Relaxed structures: Hg3ZnS2Se2

In Hg3ZnS2Se2, one S atom in 8 (next to 4 Hg) was replaced by P or I. All runs used one cell of 32 atoms, in which the atoms and the lattice relaxed.

P substituting for S (next to 4 Hg) in Hg3ZnS2Se2 (Pmm2), 1 in 8, relaxed in r2SCAN:
{"group": "Fmm2", "cell": {"a": 16.52, "b": 16.766, "c": 11.933}, "sites": [["Hg", "8c", 0, 0.1232, 0.7374], ["Hg", "8c", 0, 0.1307, 0.2465], ["Hg", "8d", 0.1203, 0, 0.5091], ["Hg", "8d", 0.1229, 0, 0.0009], ["Hg", "16e", 0.2484, 0.1293, 0.7421], ["P", "4a", 0, 0, 0.6286], ["S", "4a", 0, 0, 0.133], ["S", "8b", 0.25, 0.25, 0.1076], ["S", "8c", 0, 0.2494, 0.1094], ["S", "8d", 0.2485, 0, 0.1287], ["Se", "16e", 0.1239, 0.1339, 0.8831], ["Se", "16e", 0.1269, 0.1324, 0.3828], ["Zn", "16e", 0.1243, 0.2493, 0.5069]]}

P substituting for S (next to 4 Hg) in Hg3ZnS2Se2 (Pmm2), 1 in 8, relaxed in PBEsol:
{"group": "Fmm2", "cell": {"a": 16.423, "b": 16.619, "c": 11.834}, "sites": [["Hg", "8c", 0, 0.1245, 0.7372], ["Hg", "8c", 0, 0.1301, 0.2464], ["Hg", "8d", 0.1209, 0, 0.5098], ["Hg", "8d", 0.1232, 0, 0.0016], ["Hg", "16e", 0.2486, 0.1294, 0.7422], ["P", "4a", 0, 0, 0.629], ["S", "4a", 0, 0, 0.1321], ["S", "8b", 0.25, 0.25, 0.108], ["S", "8c", 0, 0.2491, 0.1097], ["S", "8d", 0.2485, 0, 0.1286], ["Se", "16e", 0.1238, 0.1335, 0.8823], ["Se", "16e", 0.1267, 0.1319, 0.3826], ["Zn", "16e", 0.1244, 0.2493, 0.507]]}

P substituting for S (next to 4 Hg) in Hg3ZnS2Se2 (Pmm2), 1 in 8, relaxed in HSE06:
{"group": "Fmm2", "cell": {"a": 16.543, "b": 16.77, "c": 11.966}, "sites": [["Hg", "8c", 0, 0.1218, 0.7399], ["Hg", "8c", 0, 0.1308, 0.245], ["Hg", "8d", 0.12, 0, 0.5059], ["Hg", "8d", 0.1241, 0, 0.003], ["Hg", "16e", 0.2482, 0.1289, 0.7425], ["P", "4a", 0, 0, 0.6276], ["S", "4a", 0, 0, 0.1317], ["S", "8b", 0.25, 0.25, 0.1095], ["S", "8c", 0, 0.2497, 0.6112], ["S", "8d", 0.2497, 0, 0.6283], ["Se", "16e", 0.1242, 0.1328, 0.8831], ["Se", "16e", 0.1266, 0.132, 0.3811], ["Zn", "16e", 0.1242, 0.2492, 0.5071]]}

I substituting for S (next to 4 Hg) in Hg3ZnS2Se2 (Pmm2), 1 in 8, relaxed in r2SCAN:
{"group": "Fmm2", "cell": {"a": 16.711, "b": 17.031, "c": 12.036}, "sites": [["Hg", "8c", 0, 0.1251, 0.246], ["Hg", "8c", 0, 0.1586, 0.762], ["Hg", "8d", 0.1218, 0, 0.0012], ["Hg", "8d", 0.1459, 0, 0.4828], ["Hg", "16e", 0.2497, 0.1305, 0.7396], ["I", "4a", 0, 0, 0.6382], ["S", "4a", 0, 0, 0.1309], ["S", "8b", 0.25, 0.25, 0.1079], ["S", "8c", 0, 0.2446, 0.1046], ["S", "8d", 0.2462, 0, 0.132], ["Se", "16e", 0.1261, 0.1353, 0.3822], ["Se", "16e", 0.1276, 0.1338, 0.8849], ["Zn", "16e", 0.1267, 0.2495, 0.0077]]}

I substituting for S (next to 4 Hg) in Hg3ZnS2Se2 (Pmm2), 1 in 8, relaxed in PBEsol:
{"group": "Fmm2", "cell": {"a": 16.613, "b": 16.868, "c": 11.924}, "sites": [["Hg", "8c", 0, 0.1261, 0.2449], ["Hg", "8c", 0, 0.1565, 0.7612], ["Hg", "8d", 0.1221, 0, 0.0028], ["Hg", "8d", 0.1445, 0, 0.485], ["Hg", "16e", 0.25, 0.1307, 0.74], ["I", "4a", 0, 0, 0.6375], ["S", "4a", 0, 0, 0.1308], ["S", "8b", 0.25, 0.25, 0.1082], ["S", "8c", 0, 0.245, 0.1048], ["S", "8d", 0.2464, 0, 0.1319], ["Se", "16e", 0.1258, 0.1349, 0.3816], ["Se", "16e", 0.1277, 0.1332, 0.8844], ["Zn", "16e", 0.1267, 0.2495, 0.0075]]}

I substituting for S (next to 4 Hg) in Hg3ZnS2Se2 (Pmm2), 1 in 8, relaxed in HSE06:
{"group": "Fmm2", "cell": {"a": 16.798, "b": 17.043, "c": 12.023}, "sites": [["Hg", "8c", 0, 0.1249, 0.2459], ["Hg", "8c", 0, 0.1561, 0.7625], ["Hg", "8d", 0.122, 0, 0.0022], ["Hg", "8d", 0.1457, 0, 0.4837], ["Hg", "16e", 0.2497, 0.1303, 0.7401], ["I", "4a", 0, 0, 0.636], ["S", "4a", 0, 0, 0.13], ["S", "8b", 0.25, 0.25, 0.1094], ["S", "8c", 0, 0.2451, 0.1072], ["S", "8d", 0.2464, 0, 0.1312], ["Se", "16e", 0.126, 0.1343, 0.3809], ["Se", "16e", 0.1275, 0.1331, 0.884], ["Zn", "16e", 0.1266, 0.2497, 0.0075]]}
